Relaxed structures: Ni2AgCuIn2

In Ni2AgCuIn2, every In atom was replaced by Al or Pd. Each began in the structure of Ni2AgCuIn2, and the atoms and the lattice relaxed within its symmetry.

Ni2AgCuAl2 (Amm2), held on the lattice of Ni2AgCuIn2, relaxed in PBEsol (VASP):
{"group": "Amm2", "cell": {"a": 4.21, "b": 5.424, "c": 8.92}, "sites": [["Ag", "2a", 0, 0, 0.504], ["Al", "2a", 0, 0, 0.9813], ["Al", "2b", 0.5, 0, 0.2687], ["Cu", "2b", 0.5, 0, 0.7537], ["Ni", "4d", 0, 0.2387, 0.2462]]}
